Relaxed structures: Ga2PSb

Films of Ga2PSb with (11-20) faces were cut to different thicknesses. Each has the bulk's composition, and bare surfaces. Indices refer to the conventional cell of the ordered crystal (R-3m). The in-plane lattice was held at the bulk's, and all atoms relaxed.

The (11-20) surface of Ga2PSb (R-3m), 3.7 Å film, relaxed in PBE (VASP):
8
Lattice="7.2413 0.0007 0 -1.9102 6.151 0 0 0 14.8595" pbc="T T F"
Sb -0.955 3.075 6.071
P 3.621 0 6.475
Ga 1.507 1.444 7.102
Ga 3.824 4.708 7.102
Ga 4.779 1.632 7.758
Ga 0.552 4.519 7.758
P 2.666 3.076 8.385
Sb 0 0 8.788

The (11-20) surface of Ga2PSb (R-3m), 5.6 Å film, relaxed in PBE (VASP):
12
Lattice="7.2413 0.0007 0 -1.9102 6.151 0 0 0 16.7189" pbc="T T F"
P 3.621 0 6.446
Ga 1.644 1.613 6.601
Ga 3.687 4.539 6.601
Sb -0.955 3.075 6.907
Sb 0 0 8.359
Ga 4.398 1.259 8.359
P 2.666 3.076 8.359
Ga 0.933 4.893 8.359
Sb -0.955 3.075 9.812
Ga 1.644 1.613 10.118
Ga 3.687 4.539 10.118
P 3.621 0 10.273

The (11-20) surface of Ga2PSb (R-3m), 7.4 Å film, relaxed in PBE (VASP):
16
Lattice="7.2413 0.0007 0 -1.9102 6.151 0 0 0 18.5783" pbc="T T F"
P 3.621 0 6.37
Sb -0.955 3.075 6.524
Ga 1.489 1.417 6.877
Ga 3.843 4.734 6.877
Ga 4.472 1.396 8.1
Ga 0.859 4.755 8.1
P 2.666 3.076 8.416
Sb 0 0 8.986
Sb -0.955 3.075 9.593
P 3.621 0 10.162
Ga 1.814 1.68 10.478
Ga 3.517 4.472 10.478
Ga 4.798 1.659 11.701
Ga 0.534 4.493 11.701
Sb 0 0 12.055
P 2.666 3.076 12.208
